Relaxed structures: Ni2AsSb

Films of Ni2AsSb with (11-20) faces were cut to different thicknesses. Each has the bulk's composition, and bare surfaces. The in-plane lattice was held at the bulk's, and all atoms relaxed.

The (11-20) surface of Ni2AsSb (P-6m2), 3.8 Å film, relaxed in PBEsol:
8
Lattice="5.0227 0 0 0 6.5156 0 0 0 14.8809" pbc="T T F"
Sb 0 3.801 6.077
As 2.511 0.543 6.398
Ni 1.279 2.172 7.44
Ni 3.744 2.172 7.44
Ni 1.279 5.43 7.44
Ni 3.744 5.43 7.44
As 2.511 3.801 8.482
Sb 0 0.543 8.804
